Relaxed structures: MnFe2Si

In MnFe2Si, one Fe atom in 16 was replaced by Sn, Pt or Au. All runs used one cell of 32 atoms, in which the atoms and the lattice relaxed.

Sn substituting for Fe in MnFe2Si (Fm-3m), 1 in 16, spin-polarized, relaxed in PBEsol (VASP):
{"group": "F-43m", "cell": {"a": 11.179}, "sites": [["Fe", "4b", 0, 0, 0.5], ["Fe", "4c", 0.25, 0.25, 0.25], ["Fe", "4d", 0.25, 0.25, 0.75], ["Fe", "24f", 0, 0, 0.2496], ["Fe", "24g", 0.0001, 0.25, 0.25], ["Mn", "16e", 0.1238, 0.1238, 0.6238], ["Mn", "16e", 0.1299, 0.1299, 0.1299], ["Si", "16e", 0.1243, 0.1243, 0.3757], ["Si", "16e", 0.1346, 0.1346, 0.8654], ["Sn", "4a", 0, 0, 0]]}

Pt substituting for Fe in MnFe2Si (Fm-3m), 1 in 16, spin-polarized, relaxed in PBEsol (VASP):
{"group": "F-43m", "cell": {"a": 11.119}, "sites": [["Fe", "4b", 0, 0, 0.5], ["Fe", "4c", 0.25, 0.25, 0.25], ["Fe", "4d", 0.25, 0.25, 0.75], ["Fe", "24f", 0, 0, 0.2504], ["Fe", "24g", 0.001, 0.25, 0.75], ["Mn", "16e", 0.1246, 0.1246, 0.6246], ["Mn", "16e", 0.1298, 0.1298, 0.1298], ["Pt", "4a", 0, 0, 0], ["Si", "16e", 0.124, 0.124, 0.376], ["Si", "16e", 0.1293, 0.1293, 0.8707]]}

Au substituting for Fe in MnFe2Si (Fm-3m), 1 in 16, spin-polarized, relaxed in PBEsol (VASP):
{"group": "F-43m", "cell": {"a": 11.145}, "sites": [["Au", "4a", 0, 0, 0], ["Fe", "4b", 0, 0, 0.5], ["Fe", "4c", 0.25, 0.25, 0.25], ["Fe", "4d", 0.25, 0.25, 0.75], ["Fe", "24f", 0, 0, 0.2504], ["Fe", "24g", 0.0007, 0.25, 0.75], ["Mn", "16e", 0.1244, 0.1244, 0.6244], ["Mn", "16e", 0.1305, 0.1305, 0.1305], ["Si", "16e", 0.1237, 0.1237, 0.3763], ["Si", "16e", 0.1312, 0.1312, 0.8688]]}
